Relaxed structures: SnGe

Films of SnGe with (110) faces were cut to different thicknesses. Hydrogen caps every broken bond. The in-plane lattice was held at the bulk's, and all atoms relaxed.

The (110) surface of SnGe (F-43m), 4.3 Å film, hydrogen-capped, relaxed in PBE (VASP):
8
Lattice="6.225 0 0 0 4.4017 0 0 0 18.0189" pbc="T T F"
H 5.631 0 6.508
H 2.249 2.201 6.702
Sn 4.643 0 7.944
Ge 3.151 2.201 7.983
Ge 0.039 0 10.036
Sn 1.53 2.201 10.075
H 5.362 0 11.317
H 2.519 2.201 11.511

The (110) surface of SnGe (F-43m), 4.3 Å film, hydrogen-capped, relaxed in LDA (CP2K):
8
Lattice="6.0189 0 0 0 4.256 0 0 0 18.0189" pbc="T T F"
H 5.477 0 6.598
H 2.15 2.128 6.756
Sn 4.494 0 7.979
Ge 3.033 2.128 7.995
Ge 0.024 0 10.024
Sn 1.484 2.128 10.04
H 5.16 0 11.262
H 2.468 2.128 11.421

The (110) surface of SnGe (F-43m), 6.5 Å film, hydrogen-capped, relaxed in PBE (VASP):
10
Lattice="6.225 0 0 0 4.4017 0 0 0 20.1801" pbc="T T F"
H 5.647 0 6.511
H 2.25 2.201 6.673
Sn 4.645 0 7.941
Ge 3.142 2.201 7.963
Ge 6.223 0 10.09
Sn 1.538 2.201 10.09
Sn 4.645 0 12.239
Ge 3.142 2.201 12.217
H 2.25 2.201 13.507
H 5.647 0 13.669

The (110) surface of SnGe (F-43m), 6.5 Å film, hydrogen-capped, relaxed in LDA (CP2K):
10
Lattice="6.0189 0 0 0 4.256 0 0 0 20.1801" pbc="T T F"
H 5.487 0 6.624
H 2.148 2.128 6.776
Sn 4.497 0 8.004
Ge 3.03 2.128 8.017
Ge 6.017 0 10.09
Sn 1.495 2.128 10.09
Sn 4.497 0 12.176
Ge 3.03 2.128 12.163
H 2.148 2.128 13.404
H 5.487 0 13.556

The (110) surface of SnGe (F-43m), 8.6 Å film, hydrogen-capped, relaxed in PBE (VASP):
12
Lattice="6.225 0 0 0 4.4017 0 0 0 22.3413" pbc="T T F"
H 5.645 0 6.487
H 2.248 2.201 6.662
Sn 4.648 0 7.923
Ge 3.145 2.201 7.949
Ge 6.223 0 10.078
Sn 1.546 2.201 10.086
Sn 4.659 0 12.255
Ge 3.11 2.201 12.263
Ge 0.033 0 14.392
Sn 1.535 2.201 14.419
H 5.361 0 15.68
H 2.532 2.201 15.854

The (110) surface of SnGe (F-43m), 8.6 Å film, hydrogen-capped, relaxed in LDA (CP2K):
12
Lattice="6.0189 0 0 0 4.256 0 0 0 22.3413" pbc="T T F"
H 5.486 0 6.64
H 2.146 2.128 6.798
Sn 4.499 0 8.022
Ge 3.032 2.128 8.037
Ge 6.017 0 10.114
Sn 1.499 2.128 10.116
Sn 4.509 0 12.225
Ge 3.007 2.128 12.227
Ge 0.023 0 14.304
Sn 1.489 2.128 14.319
H 5.155 0 15.543
H 2.477 2.128 15.701

The (110) surface of SnGe (F-43m), 10.8 Å film, hydrogen-capped, relaxed in PBE (VASP):
14
Lattice="6.225 0 0 0 4.4017 0 0 0 24.5025" pbc="T T F"
H 5.648 0 6.473
H 2.25 2.201 6.64
Sn 4.648 0 7.906
Ge 3.145 2.201 7.929
Ge 6.223 0 10.065
Sn 1.547 2.201 10.069
Sn 4.664 0 12.251
Ge 3.108 2.201 12.251
Ge 6.223 0 14.438
Sn 1.547 2.201 14.434
Sn 4.648 0 16.596
Ge 3.145 2.201 16.573
H 2.25 2.201 17.862
H 5.648 0 18.03

The (110) surface of SnGe (F-43m), 10.8 Å film, hydrogen-capped, relaxed in LDA (CP2K):
14
Lattice="6.0189 0 0 0 4.256 0 0 0 24.5025" pbc="T T F"
H 5.488 0 6.66
H 2.146 2.128 6.814
Sn 4.499 0 8.041
Ge 3.032 2.128 8.054
Ge 6.017 0 10.135
Sn 1.5 2.128 10.136
Sn 4.511 0 12.251
Ge 3.005 2.128 12.251
Ge 6.017 0 14.368
Sn 1.5 2.128 14.367
Ge 3.032 2.128 16.448
Sn 4.499 0 16.461
H 2.146 2.128 17.688
H 5.488 0 17.843
